LaZrC4 (C2/m)

LaZrC4 was built from CaZrC4 (C2/m; itself made from GdC2 by substitution) by rearranging the Ca and Zr atoms into a pattern of space group P-1, then replacing Ca by La.

How was it computed?
PBEsol: plane-wave DFT, gave the structure
SevenNet-0: machine-learned potential, relaxed for itself

Computing times, on virtual CPUs of a shared Intel Xeon (Granite Rapids) server
Method | k-points | One run
PBEsol | 11×10×6 | 2 min on 1 CPU
SevenNet-0 | n/a | under 1 s on 1 CPU
One run is the wall time to compute the 6-atom cell from scratch, at fixed geometry with those k-points, plus any analysis of its bands, orbitals and charges, which differs between methods.

The density of states is a broadened average over interpolated bands, and can be 20% or more from the value at the Fermi level itself. The formation energy's elemental references include diamond-cubic C.

Where are the atoms?
Monoclinic, C2/m (No. 12), with a = 7.516 Å, b = 3.552 Å, c = 6.829 Å, β = 118.8°
C 4i (0.180, 0, 0.758), 4i (0.293, 0, 0.659)
La 2a (0, 0, 0)
Zr 2d (0, 1/2, 1/2)

What does the calculation predict?
Formation energy (eV/atom): PBEsol gives −0.137, SevenNet-0 gives −0.188
Volume per atom (Å³): PBEsol gives 13.31, SevenNet-0 gives 13.89
Bulk modulus (GPa): SevenNet-0 gives 125
Density of states at E_F (states/eV per atom): PBEsol gives 0.25

It has no band gap in PBEsol, and the states at the Fermi level are mainly Zr d and C p.

What is known of its stability?
At 0 K, SevenNet-0 finds it unstable, with imaginary vibration in a supercell of 48 atoms (down to 32i cm⁻¹).